Relaxed structures from a DFT study of Sb on Zn's site in ZnO (P63mc)

They can include metastable forms and reference structures, such as a clean host or a free molecule. Learned potentials proposed many of the starting structures, and made any amorphous part.

A periodic cell (O36SbZn35, charge +3), relaxed in r2SCAN:
72
Lattice="9.7064 0 0 4.8532 8.406 0 0 0 10.4233" pbc="T T T"
Zn 3.364 1.923 0.037
Zn 6.356 1.924 0.034
Zn 8.003 4.755 0.039
Zn 11.438 4.751 0.039
Zn 12.934 7.341 0.033
Zn 6.503 7.351 0.036
Zn 9.719 7.478 0.016
O 9.712 1.87 1.882
O 4.855 4.668 1.945
O 3.224 1.867 1.972
O 6.487 1.866 1.97
O 8.095 4.657 1.975
O 11.32 4.657 1.973
O 6.466 7.481 1.973
O 9.708 7.47 1.974
O 12.951 7.482 1.971
Zn 4.854 0.922 2.621
Zn 3.253 3.742 2.625
Zn 6.452 3.74 2.624
Zn 4.853 6.516 2.623
Zn 8.097 6.54 2.626
Zn 11.317 6.54 2.622
Zn 1.725 0.87 2.705
Zn 7.982 0.87 2.706
Zn 9.707 3.856 2.706
O 1.613 0.941 4.629
O 4.861 0.938 4.575
O 8.11 0.945 4.628
O 3.244 3.74 4.577
O 6.473 3.739 4.577
O 9.711 3.727 4.63
O 4.858 6.537 4.577
O 8.097 6.542 4.58
O 11.332 6.542 4.576
Zn 3.268 1.887 5.201
Zn 6.454 1.887 5.206
Zn 4.86 4.673 5.209
Zn 8.065 4.686 5.206
Zn 11.358 4.687 5.202
Zn 6.475 7.442 5.205
Zn 12.951 7.447 5.206
Zn 9.718 7.478 5.199
Zn 9.718 1.873 5.255
O 3.248 1.876 7.187
O 6.464 1.877 7.191
O 4.857 4.669 7.185
O 8.078 4.671 7.191
O 11.341 4.671 7.188
O 6.473 7.455 7.191
O 9.711 7.471 7.17
O 12.949 7.457 7.191
O 9.711 1.865 7.311
Zn 1.67 0.903 7.652
Zn 8.044 0.905 7.655
Zn 9.71 3.787 7.651
Zn 4.855 0.919 7.775
Zn 3.252 3.741 7.79
Zn 6.46 3.741 7.794
Zn 4.856 6.521 7.791
Zn 8.105 6.541 7.774
Zn 11.315 6.541 7.775
O 4.859 0.918 9.763
O 1.582 0.957 9.808
O 8.135 0.958 9.809
O 3.233 3.732 9.779
O 6.497 3.735 9.783
O 9.712 3.692 9.811
O 11.315 6.548 9.764
O 4.867 6.558 9.781
O 8.116 6.551 9.765
Sb 9.714 1.87 10.388
Zn 4.866 4.676 10.405

A periodic cell (O36SbZn35, charge +1), relaxed in r2SCAN:
72
Lattice="9.7064 0 0 4.8532 8.406 0 0 0 10.4233" pbc="T T T"
Zn 6.422 1.888 0
Zn 8.082 4.671 0.009
Zn 11.373 4.678 0.008
Sb 9.742 1.732 0.069
O 3.228 1.873 1.962
O 6.481 1.875 1.965
O 4.86 4.678 1.957
O 8.098 4.676 1.971
O 11.326 4.675 1.968
O 6.481 7.5 1.956
O 9.713 7.473 1.964
O 12.944 7.497 1.957
O 9.701 1.919 2.21
Zn 4.853 0.932 2.587
Zn 3.246 3.747 2.604
Zn 6.47 3.747 2.608
Zn 4.858 6.546 2.579
Zn 8.093 6.548 2.602
Zn 11.328 6.546 2.605
Zn 1.67 0.917 2.691
Zn 8.028 0.913 2.695
Zn 9.709 3.842 2.707
O 4.864 6.538 4.548
O 1.644 0.924 4.639
O 4.864 0.932 4.552
O 8.085 0.93 4.643
O 3.252 3.747 4.57
O 6.484 3.747 4.574
O 8.108 6.536 4.57
O 11.336 6.536 4.571
O 9.722 3.764 4.658
Zn 3.274 1.888 5.196
Zn 6.452 1.888 5.198
Zn 9.722 1.877 5.196
Zn 4.869 4.68 5.203
Zn 8.081 4.687 5.233
Zn 11.364 4.686 5.232
Zn 6.482 7.438 5.199
Zn 12.957 7.447 5.202
Zn 9.723 7.479 5.197
O 9.722 1.843 7.201
O 3.276 1.883 7.162
O 6.455 1.884 7.166
O 4.865 4.673 7.179
O 8.098 4.655 7.209
O 11.348 4.658 7.208
O 6.49 7.427 7.17
O 12.953 7.44 7.175
O 9.717 7.464 7.172
Zn 1.677 0.901 7.668
Zn 8.057 0.915 7.678
Zn 9.724 3.728 7.733
Zn 4.864 0.919 7.795
Zn 3.264 3.73 7.815
Zn 6.467 3.735 7.809
Zn 4.866 6.53 7.81
Zn 8.114 6.526 7.808
Zn 11.325 6.532 7.797
O 1.784 0.885 9.669
O 7.994 0.902 9.693
O 4.878 0.907 9.769
O 3.26 3.739 9.794
O 6.487 3.736 9.789
O 9.726 3.66 9.786
O 8.13 6.502 9.784
O 11.319 6.509 9.776
O 4.871 6.564 9.793
Zn 3.334 1.887 10.421
Zn 4.878 4.69 10.41
Zn 6.531 7.421 10.41
Zn 12.921 7.419 10.412
Zn 9.725 7.465 10.419

A periodic cell (O36SbZn35, charge +2, atomic moments summing to 0.8 μB), relaxed in r2SCAN:
72
Lattice="9.7064 0 0 4.8532 8.406 0 0 0 10.4233" pbc="T T T"
Zn 3.337 1.902 0.025
Zn 6.395 1.899 0.023
Zn 8.033 4.735 0.025
Zn 11.407 4.737 0.026
Zn 6.5 7.389 0.023
Zn 12.933 7.388 0.022
Zn 9.716 7.476 0.004
O 3.224 1.863 1.975
O 6.484 1.862 1.975
O 9.71 1.867 1.989
O 4.855 4.668 1.954
O 8.095 4.658 1.977
O 11.32 4.658 1.976
O 6.469 7.477 1.975
O 9.707 7.469 1.968
O 12.947 7.479 1.974
Zn 4.852 0.922 2.614
Zn 3.249 3.738 2.617
Zn 6.457 3.736 2.617
Zn 4.851 6.521 2.617
Zn 8.095 6.537 2.618
Zn 11.317 6.537 2.614
Zn 1.693 0.883 2.695
Zn 8.011 0.884 2.697
Zn 9.706 3.821 2.696
O 1.621 0.937 4.631
O 4.861 0.935 4.572
O 8.103 0.942 4.631
O 3.248 3.741 4.575
O 6.473 3.739 4.576
O 9.713 3.737 4.631
O 4.859 6.537 4.576
O 8.098 6.541 4.578
O 11.331 6.543 4.573
Zn 3.266 1.886 5.201
Zn 6.457 1.884 5.206
Zn 9.719 1.875 5.244
Zn 4.862 4.674 5.212
Zn 8.07 4.684 5.207
Zn 11.357 4.686 5.201
Zn 6.476 7.447 5.207
Zn 9.717 7.477 5.2
Zn 12.951 7.451 5.207
O 3.251 1.879 7.18
O 6.462 1.877 7.184
O 4.857 4.67 7.187
O 8.075 4.672 7.187
O 11.345 4.674 7.181
O 6.469 7.457 7.186
O 9.709 7.47 7.172
O 12.948 7.457 7.185
O 9.711 1.87 7.262
Zn 1.662 0.913 7.682
Zn 8.053 0.912 7.686
Zn 9.711 3.784 7.683
Zn 4.854 0.922 7.786
Zn 3.249 3.74 7.803
Zn 6.461 3.737 7.805
Zn 4.853 6.526 7.804
Zn 8.098 6.54 7.786
Zn 11.318 6.54 7.786
O 1.649 0.926 9.772
O 4.862 0.921 9.768
O 8.079 0.926 9.773
O 3.238 3.734 9.789
O 6.492 3.732 9.791
O 9.717 3.763 9.774
O 8.108 6.547 9.77
O 11.32 6.549 9.769
O 4.863 6.554 9.79
Sb 9.715 1.869 10.406
Zn 4.868 4.676 10.41

A periodic cell (O70SbZn69, charge +3), relaxed in r2SCAN:
140
Lattice="9.7064 5.604 -5.2116 3.2355 11.208 5.2116 11.3242 -2.802 5.2116" pbc="T T T"
O 9.712 7.474 -3.355
O 8.106 4.681 -3.248
O 11.311 4.683 -3.241
Zn 6.469 3.725 -2.61
Zn 9.709 3.723 -2.578
Zn 7.991 6.48 -2.536
Zn 11.439 6.479 -2.524
O 16.158 3.723 -0.653
O 1.588 0.949 -0.621
O 6.474 3.74 -0.642
O 9.703 3.754 -0.618
O 12.929 3.75 -0.632
O 8.099 6.543 -0.62
O 14.552 6.549 -0.628
O 11.321 6.552 -0.61
O 9.718 9.328 -0.612
O 12.949 9.343 -0.604
O 11.331 12.128 -0.629
Zn 3.389 1.926 0.032
Zn 6.485 1.877 -0.006
Zn 9.686 1.888 -0.01
Zn 12.957 1.888 -0.02
Zn 4.876 4.681 -0.004
Zn 8.081 4.665 0.024
Zn 11.321 4.674 0.024
Zn 14.539 4.684 -0.013
Zn 17.642 4.725 0.028
Zn 6.464 7.465 0.022
Zn 9.704 7.47 0.04
Zn 12.95 7.486 0.041
Zn 16.149 7.497 0.016
Zn 8.091 10.267 0.022
Zn 11.341 10.273 0.04
Zn 14.566 10.277 0.044
Zn 12.949 13.037 0.015
O 4.829 -0.919 1.972
O 3.221 1.881 1.967
O 6.452 1.883 1.968
O 9.683 1.886 1.988
O 12.966 1.886 1.978
O 16.2 1.879 1.958
O 1.624 4.649 1.966
O 4.841 4.661 1.964
O 8.073 4.671 1.986
O 11.323 4.676 1.987
O 14.575 4.68 1.961
O 17.814 4.678 1.964
O 6.465 7.456 1.984
O 9.702 7.469 1.997
O 12.943 7.48 2.006
O 16.187 7.475 1.989
O 19.419 7.453 1.972
O 8.094 10.269 1.986
O 11.332 10.271 2.005
O 14.559 10.274 2.021
O 17.787 10.262 1.986
O 9.724 13.082 1.96
O 12.95 13.082 1.988
O 16.163 13.074 1.986
Zn 11.325 1 2.429
Zn 4.864 0.938 2.614
Zn 14.589 0.949 2.574
Zn 8.06 0.952 2.586
Zn 6.457 3.746 2.621
Zn 16.167 3.737 2.602
Zn 9.696 3.765 2.602
Zn 12.954 3.767 2.584
Zn 4.857 6.518 2.621
Zn 8.084 6.534 2.614
Zn 11.324 6.544 2.614
Zn 14.562 6.541 2.605
Zn 17.786 6.545 2.633
Zn 6.493 9.314 2.6
Zn 9.713 9.336 2.614
Zn 12.943 9.34 2.648
Zn 16.175 9.34 2.639
Zn 19.402 9.352 2.61
Zn 8.123 12.136 2.583
Zn 11.329 12.141 2.606
Zn 14.558 12.14 2.64
Zn 17.785 12.135 2.595
Zn 16.184 14.928 2.61
Zn 3.254 3.746 2.651
Zn 21.038 6.664 2.685
O 9.738 -1.853 4.591
O 8.086 0.934 4.576
O 11.325 0.899 4.591
O 14.554 0.929 4.56
O 6.469 3.743 4.594
O 16.183 3.733 4.569
O 9.708 3.753 4.579
O 12.939 3.753 4.564
O 4.859 6.531 4.593
O 8.092 6.539 4.587
O 11.325 6.541 4.59
O 14.565 6.533 4.583
O 17.81 6.524 4.593
O 3.235 9.335 4.573
O 6.488 9.331 4.578
O 9.711 9.338 4.59
O 12.951 9.345 4.644
O 16.178 9.333 4.637
O 19.42 9.319 4.579
O 8.103 12.129 4.563
O 11.324 12.148 4.584
O 14.555 12.145 4.638
O 17.788 12.136 4.576
O 21.011 12.129 4.558
Sb 11.32 -0.935 5.149
Zn 9.582 1.966 5.249
Zn 13.07 1.969 5.242
Zn 8.073 4.69 5.221
Zn 11.325 4.685 5.209
Zn 14.576 4.676 5.206
Zn 6.482 7.447 5.221
Zn 16.185 7.442 5.199
Zn 9.706 7.471 5.204
Zn 12.947 7.453 5.194
Zn 4.876 10.114 5.248
Zn 21.034 10.247 5.199
Zn 8.103 10.265 5.208
Zn 11.311 10.286 5.195
Zn 14.567 10.277 5.226
Zn 17.822 10.275 5.19
Zn 22.621 12.911 5.241
Zn 19.397 13.065 5.193
O 11.326 4.641 7.184
O 14.565 4.645 7.18
O 12.94 7.44 7.196
O 16.182 7.441 7.197
O 9.696 7.466 7.184
O 11.295 10.288 7.197
O 17.823 10.284 7.188
O 14.56 10.273 7.319
Zn 12.881 9.304 7.638
Zn 16.236 9.306 7.64
Zn 12.952 3.741 7.825
Zn 11.298 6.512 7.787
Zn 14.561 6.503 7.795
Zn 9.671 9.33 7.788

A periodic cell (O70SbZn69, charge +1), relaxed in r2SCAN:
140
Lattice="9.7064 5.604 -5.2116 3.2355 11.208 5.2116 11.3242 -2.802 5.2116" pbc="T T T"
O 8.09 4.701 -3.244
O 11.316 4.708 -3.24
O 9.695 7.529 -2.996
Zn 6.471 3.736 -2.612
Zn 9.706 3.756 -2.594
Zn 8.023 6.523 -2.506
Zn 11.376 6.53 -2.508
O 1.781 0.887 -0.755
O 6.475 3.74 -0.637
O 9.706 3.746 -0.621
O 12.922 3.738 -0.628
O 16.128 3.736 -0.648
O 8.082 6.533 -0.563
O 11.344 6.541 -0.565
O 14.559 6.55 -0.634
O 12.95 9.348 -0.619
O 11.343 12.151 -0.628
O 9.72 9.37 -0.546
Zn 3.344 1.88 -0.001
Zn 6.504 1.878 -0.001
Zn 9.719 1.88 0.006
Zn 12.95 1.877 0.005
Zn 4.868 4.676 -0.003
Zn 8.085 4.656 0.028
Zn 11.32 4.666 0.032
Zn 14.528 4.687 -0.007
Zn 17.685 4.695 0.002
Zn 6.454 7.469 0.03
Zn 9.711 7.482 0.02
Zn 12.964 7.493 0.032
Zn 16.167 7.488 0.004
Zn 8.078 10.281 0.036
Zn 11.356 10.296 0.036
Zn 14.562 10.287 0.025
Zn 12.951 13.095 0.003
O 4.834 -0.922 1.972
O 3.223 1.874 1.967
O 6.466 1.878 1.977
O 9.71 1.859 1.994
O 12.946 1.864 1.993
O 16.187 1.878 1.966
O 1.617 4.672 1.984
O 4.846 4.667 1.973
O 8.085 4.656 1.998
O 11.323 4.662 2.002
O 14.557 4.669 1.97
O 17.798 4.674 1.969
O 6.465 7.458 1.997
O 9.706 7.47 1.995
O 12.95 7.479 2.001
O 16.186 7.474 1.982
O 19.42 7.476 1.98
O 8.082 10.275 2.004
O 11.336 10.288 2.007
O 14.558 10.285 2.002
O 17.789 10.28 1.98
O 9.72 13.085 1.968
O 12.951 13.105 1.981
O 16.166 13.089 1.985
Zn 11.329 0.929 2.54
Zn 4.855 0.94 2.6
Zn 8.075 0.939 2.598
Zn 14.579 0.938 2.591
Zn 3.241 3.741 2.622
Zn 6.458 3.74 2.619
Zn 9.703 3.733 2.612
Zn 12.947 3.74 2.61
Zn 16.169 3.74 2.603
Zn 4.848 6.528 2.619
Zn 8.09 6.53 2.61
Zn 11.328 6.54 2.607
Zn 14.567 6.534 2.601
Zn 17.799 6.544 2.617
Zn 6.474 9.322 2.615
Zn 9.713 9.342 2.605
Zn 12.945 9.343 2.63
Zn 16.175 9.344 2.614
Zn 19.404 9.357 2.604
Zn 8.108 12.146 2.601
Zn 11.338 12.161 2.606
Zn 14.556 12.155 2.625
Zn 17.785 12.153 2.596
Zn 16.167 14.951 2.608
Zn 21.031 6.647 2.72
O 9.568 -1.889 4.486
O 8.088 0.942 4.581
O 11.331 0.854 4.598
O 14.567 0.93 4.574
O 6.464 3.744 4.594
O 9.716 3.718 4.589
O 12.941 3.717 4.588
O 16.176 3.734 4.576
O 4.85 6.543 4.594
O 8.096 6.521 4.588
O 11.326 6.526 4.584
O 14.564 6.522 4.574
O 17.815 6.521 4.584
O 6.488 9.312 4.591
O 9.711 9.332 4.582
O 12.948 9.337 4.611
O 16.188 9.329 4.598
O 19.422 9.328 4.574
O 3.231 9.371 4.578
O 8.143 12.131 4.576
O 14.567 12.142 4.608
O 21.007 12.125 4.568
O 11.348 12.157 4.582
O 17.789 12.152 4.573
Zn 9.675 1.888 5.23
Zn 12.993 1.885 5.236
Zn 8.091 4.66 5.213
Zn 11.327 4.668 5.209
Zn 14.563 4.666 5.213
Zn 6.484 7.444 5.222
Zn 16.187 7.444 5.181
Zn 9.708 7.466 5.202
Zn 12.948 7.454 5.189
Zn 4.89 10.218 5.212
Zn 8.1 10.264 5.207
Zn 11.316 10.287 5.183
Zn 14.571 10.271 5.2
Zn 17.817 10.286 5.173
Zn 21.036 10.256 5.205
Zn 22.603 13.024 5.207
Zn 19.402 13.082 5.198
Sb 11.339 -1.08 5.279
O 11.324 4.661 7.185
O 14.563 4.665 7.188
O 12.939 7.447 7.171
O 16.183 7.435 7.161
O 9.7 7.474 7.182
O 11.292 10.293 7.163
O 14.564 10.252 7.205
O 17.834 10.294 7.151
Zn 12.891 9.322 7.689
Zn 16.238 9.311 7.668
Zn 12.947 3.752 7.821
Zn 11.31 6.531 7.796
Zn 14.56 6.532 7.803
Zn 9.685 9.341 7.795

A periodic cell (O70SbZn69, charge +2, atomic moments summing to 0.8 μB), relaxed in r2SCAN:
140
Lattice="9.7064 5.604 -5.2116 3.2355 11.208 5.2116 11.3242 -2.802 5.2116" pbc="T T T"
O 8.101 4.676 -3.251
O 11.318 4.684 -3.239
O 9.705 7.468 -3.227
Zn 6.471 3.726 -2.61
Zn 9.711 3.728 -2.587
Zn 8.002 6.485 -2.536
Zn 11.402 6.493 -2.523
O 1.65 0.917 -0.65
O 6.474 3.739 -0.639
O 12.931 3.749 -0.631
O 16.153 3.727 -0.648
O 9.705 3.753 -0.622
O 8.093 6.54 -0.608
O 11.328 6.549 -0.595
O 14.559 6.55 -0.631
O 9.718 9.336 -0.596
O 12.952 9.344 -0.612
O 11.337 12.133 -0.631
Zn 3.348 1.908 0.022
Zn 6.487 1.876 -0.002
Zn 9.697 1.885 -0.011
Zn 12.959 1.885 -0.014
Zn 4.874 4.68 -0.002
Zn 8.083 4.662 0.021
Zn 11.322 4.669 0.025
Zn 14.541 4.686 -0.009
Zn 17.678 4.703 0.009
Zn 6.462 7.47 0.021
Zn 9.706 7.471 0.035
Zn 12.959 7.489 0.032
Zn 16.163 7.491 0.01
Zn 8.089 10.271 0.025
Zn 11.348 10.278 0.032
Zn 14.568 10.277 0.038
Zn 12.953 13.052 0.009
O 4.837 -0.923 1.974
O 3.218 1.874 1.973
O 6.459 1.879 1.974
O 9.688 1.882 1.98
O 12.965 1.882 1.977
O 16.197 1.878 1.965
O 1.616 4.649 1.972
O 4.844 4.663 1.969
O 8.076 4.67 1.987
O 11.323 4.671 1.993
O 14.569 4.677 1.967
O 17.808 4.674 1.963
O 6.464 7.461 1.987
O 9.703 7.47 1.998
O 12.947 7.478 2
O 16.19 7.474 1.986
O 19.424 7.456 1.973
O 8.089 10.271 1.992
O 11.332 10.275 2
O 14.56 10.274 2.014
O 17.793 10.266 1.988
O 9.718 13.079 1.966
O 12.95 13.084 1.985
O 16.17 13.075 1.988
Zn 11.327 0.988 2.47
Zn 4.859 0.937 2.609
Zn 8.069 0.947 2.592
Zn 14.585 0.947 2.586
Zn 3.249 3.742 2.637
Zn 6.46 3.742 2.619
Zn 16.169 3.739 2.603
Zn 9.696 3.755 2.607
Zn 12.951 3.758 2.597
Zn 4.854 6.523 2.619
Zn 8.084 6.535 2.613
Zn 11.327 6.543 2.613
Zn 14.566 6.542 2.606
Zn 17.792 6.543 2.626
Zn 6.482 9.321 2.607
Zn 9.713 9.339 2.613
Zn 12.942 9.34 2.64
Zn 16.178 9.339 2.632
Zn 19.407 9.347 2.61
Zn 8.112 12.139 2.596
Zn 11.331 12.145 2.605
Zn 14.561 12.141 2.632
Zn 17.791 12.137 2.599
Zn 16.183 14.933 2.609
Zn 21.033 6.622 2.687
O 9.675 -1.887 4.564
O 8.092 0.936 4.578
O 14.561 0.933 4.57
O 11.327 0.969 4.562
O 6.47 3.742 4.593
O 16.182 3.735 4.573
O 9.706 3.759 4.583
O 12.946 3.753 4.575
O 4.86 6.531 4.593
O 8.093 6.54 4.588
O 11.33 6.542 4.59
O 14.57 6.536 4.582
O 17.81 6.527 4.59
O 3.24 9.339 4.576
O 6.49 9.327 4.583
O 9.713 9.342 4.59
O 12.953 9.346 4.628
O 16.185 9.338 4.621
O 19.421 9.323 4.581
O 8.105 12.136 4.574
O 14.562 12.148 4.622
O 17.794 12.141 4.579
O 21.012 12.123 4.563
O 11.328 12.151 4.582
Sb 11.323 -0.937 5.183
Zn 9.626 1.95 5.233
Zn 13.034 1.944 5.233
Zn 8.075 4.688 5.223
Zn 11.327 4.685 5.211
Zn 14.576 4.679 5.21
Zn 6.481 7.45 5.223
Zn 9.709 7.473 5.206
Zn 12.951 7.46 5.198
Zn 16.189 7.454 5.199
Zn 4.883 10.162 5.232
Zn 21.037 10.247 5.202
Zn 8.103 10.268 5.211
Zn 11.319 10.287 5.199
Zn 14.571 10.279 5.215
Zn 17.82 10.279 5.196
Zn 22.619 12.956 5.219
Zn 19.405 13.07 5.199
O 11.327 4.649 7.186
O 14.564 4.653 7.186
O 12.943 7.448 7.191
O 16.181 7.45 7.191
O 9.702 7.469 7.185
O 11.304 10.287 7.192
O 17.819 10.287 7.187
O 14.561 10.275 7.255
Zn 12.896 9.314 7.686
Zn 16.225 9.315 7.68
Zn 12.949 3.736 7.82
Zn 11.307 6.518 7.793
Zn 14.561 6.514 7.802
Zn 9.682 9.333 7.794

A periodic cell (O36SbZn35, charge +3), relaxed in HSE06:
72
Lattice="9.7064 0 0 4.8532 8.406 0 0 0 10.4233" pbc="T T T"
Zn 3.362 1.923 0.035
Zn 6.363 1.923 0.033
Zn 7.996 4.749 0.032
Zn 11.436 4.75 0.035
Zn 6.494 7.349 0.032
Zn 12.937 7.347 0.033
Zn 9.716 7.476 0.015
O 9.71 1.868 1.86
O 4.856 4.669 1.945
O 3.227 1.868 1.969
O 6.485 1.869 1.968
O 8.096 4.659 1.968
O 11.322 4.658 1.969
O 6.468 7.48 1.968
O 9.709 7.471 1.973
O 12.952 7.48 1.968
Zn 4.856 0.922 2.622
Zn 3.255 3.745 2.625
Zn 6.455 3.745 2.624
Zn 4.856 6.516 2.624
Zn 8.1 6.541 2.622
Zn 11.318 6.542 2.622
Zn 1.731 0.867 2.696
Zn 7.978 0.867 2.698
Zn 9.708 3.861 2.696
O 1.614 0.942 4.621
O 4.86 0.937 4.577
O 8.104 0.941 4.622
O 3.245 3.739 4.581
O 6.475 3.74 4.58
O 9.713 3.726 4.621
O 4.861 6.537 4.58
O 8.095 6.54 4.578
O 11.332 6.54 4.577
Zn 3.268 1.887 5.206
Zn 6.453 1.889 5.207
Zn 9.713 1.87 5.239
Zn 4.86 4.673 5.212
Zn 8.068 4.686 5.206
Zn 11.359 4.686 5.206
Zn 6.476 7.444 5.206
Zn 12.952 7.444 5.207
Zn 9.714 7.475 5.2
O 3.248 1.874 7.194
O 6.465 1.875 7.195
O 4.857 4.669 7.19
O 8.082 4.674 7.194
O 11.339 4.674 7.194
O 6.474 7.459 7.195
O 9.711 7.471 7.176
O 12.948 7.459 7.195
O 9.71 1.867 7.301
Zn 1.665 0.907 7.643
Zn 8.048 0.907 7.644
Zn 9.71 3.786 7.642
Zn 4.857 0.918 7.784
Zn 3.251 3.741 7.793
Zn 6.462 3.742 7.794
Zn 4.857 6.522 7.794
Zn 8.105 6.544 7.782
Zn 11.315 6.544 7.784
O 4.862 0.922 9.777
O 1.566 0.967 9.818
O 8.156 0.97 9.816
O 3.229 3.731 9.786
O 6.492 3.732 9.786
O 9.711 3.671 9.818
O 8.11 6.548 9.777
O 11.32 6.549 9.777
O 4.862 6.554 9.786
Sb 9.716 1.871 10.39
Zn 4.861 4.673 10.403

A periodic cell (O36SbZn35, charge +2, net moment 1 μB), relaxed in HSE06:
72
Lattice="9.7064 0 0 4.8532 8.406 0 0 0 10.4233" pbc="T T T"
Zn 3.327 1.904 0.021
Zn 6.395 1.902 0.019
Zn 8.029 4.727 0.02
Zn 11.403 4.728 0.021
Zn 6.493 7.388 0.018
Zn 12.935 7.387 0.018
Zn 9.714 7.474 0.004
O 3.232 1.866 1.971
O 6.482 1.866 1.97
O 9.712 1.869 1.971
O 4.857 4.668 1.952
O 8.098 4.662 1.971
O 11.323 4.663 1.972
O 6.471 7.479 1.97
O 9.709 7.469 1.97
O 12.949 7.479 1.97
Zn 4.856 0.923 2.614
Zn 3.251 3.741 2.614
Zn 6.462 3.741 2.614
Zn 4.856 6.521 2.614
Zn 8.097 6.539 2.615
Zn 11.32 6.541 2.614
Zn 1.7 0.886 2.684
Zn 8.012 0.887 2.685
Zn 9.709 3.826 2.685
O 1.622 0.938 4.622
O 4.861 0.934 4.576
O 8.097 0.937 4.621
O 3.245 3.74 4.576
O 6.474 3.741 4.577
O 9.714 3.735 4.623
O 4.861 6.536 4.576
O 8.094 6.54 4.577
O 11.33 6.542 4.576
Zn 3.265 1.885 5.205
Zn 6.457 1.886 5.206
Zn 9.713 1.87 5.229
Zn 4.86 4.673 5.211
Zn 8.072 4.683 5.207
Zn 11.356 4.685 5.206
Zn 6.475 7.449 5.207
Zn 12.952 7.448 5.207
Zn 9.712 7.473 5.202
O 3.25 1.875 7.188
O 6.464 1.876 7.188
O 4.858 4.67 7.189
O 8.082 4.675 7.189
O 11.34 4.676 7.189
O 6.474 7.46 7.189
O 9.71 7.471 7.179
O 12.948 7.458 7.188
O 9.71 1.867 7.253
Zn 1.659 0.912 7.686
Zn 8.055 0.912 7.685
Zn 9.711 3.779 7.687
Zn 4.856 0.923 7.795
Zn 3.248 3.741 7.803
Zn 6.466 3.74 7.804
Zn 4.857 6.527 7.804
Zn 8.1 6.542 7.794
Zn 11.319 6.543 7.795
O 1.625 0.936 9.785
O 4.859 0.925 9.783
O 8.095 0.936 9.783
O 3.236 3.734 9.791
O 6.486 3.733 9.792
O 9.714 3.736 9.786
O 4.86 6.549 9.792
O 8.103 6.543 9.783
O 11.322 6.544 9.783
Sb 9.717 1.872 10.407
Zn 4.862 4.673 10.407

A periodic cell (O36SbZn35, charge +1), relaxed in HSE06:
72
Lattice="9.7064 0 0 4.8532 8.406 0 0 0 10.4233" pbc="T T T"
Zn 8.081 4.642 0.02
Zn 11.36 4.643 0.019
Zn 9.72 7.457 -0.001
Sb 9.727 1.595 0.103
O 3.241 1.885 1.963
O 6.49 1.885 1.964
O 4.865 4.694 1.958
O 8.103 4.688 1.976
O 11.334 4.689 1.975
O 6.491 7.514 1.952
O 9.718 7.479 1.967
O 12.948 7.514 1.951
O 9.716 1.97 2.246
Zn 4.866 0.939 2.584
Zn 3.254 3.759 2.6
Zn 6.476 3.758 2.601
Zn 4.866 6.564 2.575
Zn 8.097 6.558 2.6
Zn 11.34 6.56 2.599
Zn 1.677 0.935 2.688
Zn 8.053 0.934 2.688
Zn 9.718 3.867 2.725
O 4.87 0.931 4.547
O 4.869 6.55 4.547
O 1.655 0.933 4.637
O 8.088 0.931 4.637
O 3.252 3.761 4.571
O 6.487 3.756 4.571
O 8.11 6.538 4.571
O 11.338 6.536 4.57
O 9.721 3.778 4.677
Zn 3.289 1.897 5.184
Zn 6.456 1.894 5.188
Zn 9.723 1.881 5.179
Zn 4.871 4.69 5.199
Zn 8.08 4.69 5.243
Zn 11.363 4.691 5.244
Zn 6.489 7.45 5.194
Zn 12.957 7.448 5.197
Zn 9.724 7.476 5.196
O 3.282 1.891 7.15
O 9.715 1.826 7.184
O 6.447 1.887 7.154
O 8.105 4.644 7.23
O 11.323 4.645 7.231
O 4.862 4.677 7.178
O 6.492 7.43 7.167
O 12.938 7.429 7.171
O 9.713 7.463 7.177
Zn 1.682 0.911 7.644
Zn 8.046 0.908 7.653
Zn 4.862 0.921 7.792
Zn 3.261 3.736 7.807
Zn 6.462 3.733 7.809
Zn 9.713 3.688 7.751
Zn 4.863 6.536 7.8
Zn 8.11 6.524 7.804
Zn 11.316 6.524 7.805
O 1.793 0.914 9.64
O 7.954 0.918 9.653
O 4.871 0.902 9.771
O 3.26 3.747 9.792
O 6.475 3.746 9.792
O 8.134 6.476 9.789
O 11.308 6.478 9.789
O 4.868 6.579 9.784
O 9.723 3.492 9.86
Zn 3.334 1.895 10.418
Zn 6.405 1.896 10.421
Zn 4.868 4.707 10.411
Zn 6.538 7.427 10.399
Zn 12.906 7.423 10.4

A periodic cell (O36SbZn35, charge +3), relaxed in DD-RSH-CAM:
72
Lattice="9.7064 0 0 4.8532 8.406 0 0 0 10.4233" pbc="T T T"
Zn 3.355 1.919 0.033
Zn 6.369 1.919 0.032
Zn 8 4.744 0.032
Zn 11.429 4.745 0.033
Zn 6.492 7.355 0.032
Zn 12.937 7.355 0.032
Zn 9.715 7.475 0.015
O 9.714 1.87 1.854
O 3.226 1.869 1.971
O 6.487 1.869 1.971
O 4.857 4.669 1.95
O 8.097 4.658 1.971
O 11.323 4.657 1.971
O 6.467 7.48 1.97
O 9.71 7.471 1.977
O 12.953 7.481 1.971
Zn 4.856 0.924 2.617
Zn 3.256 3.744 2.625
Zn 6.457 3.745 2.624
Zn 4.856 6.517 2.624
Zn 8.101 6.542 2.618
Zn 11.319 6.541 2.618
Zn 1.737 0.865 2.694
Zn 7.977 0.866 2.693
Zn 9.709 3.869 2.694
O 1.618 0.938 4.621
O 4.86 0.935 4.575
O 8.103 0.94 4.62
O 3.245 3.74 4.582
O 6.475 3.739 4.582
O 9.712 3.731 4.621
O 4.859 6.536 4.582
O 8.097 6.541 4.576
O 11.33 6.54 4.575
Zn 3.269 1.887 5.206
Zn 6.451 1.887 5.207
Zn 9.714 1.87 5.222
Zn 4.86 4.672 5.214
Zn 8.066 4.688 5.207
Zn 11.359 4.687 5.207
Zn 6.476 7.441 5.207
Zn 12.95 7.442 5.206
Zn 9.714 7.475 5.203
O 3.248 1.874 7.196
O 6.468 1.875 7.195
O 4.857 4.669 7.195
O 8.082 4.674 7.196
O 11.338 4.673 7.196
O 6.473 7.46 7.196
O 9.711 7.471 7.183
O 12.949 7.462 7.196
O 9.712 1.867 7.281
Zn 1.661 0.91 7.637
Zn 8.055 0.911 7.64
Zn 9.71 3.78 7.637
Zn 4.858 0.921 7.783
Zn 3.25 3.742 7.793
Zn 6.463 3.741 7.793
Zn 4.856 6.524 7.793
Zn 8.104 6.544 7.783
Zn 11.318 6.544 7.783
O 4.861 0.923 9.778
O 1.541 0.982 9.825
O 8.177 0.983 9.826
O 9.712 3.642 9.826
O 3.229 3.73 9.788
O 6.491 3.732 9.789
O 8.108 6.547 9.779
O 11.32 6.547 9.778
O 4.862 6.554 9.788
Sb 9.706 1.869 10.389
Zn 4.86 4.672 10.406
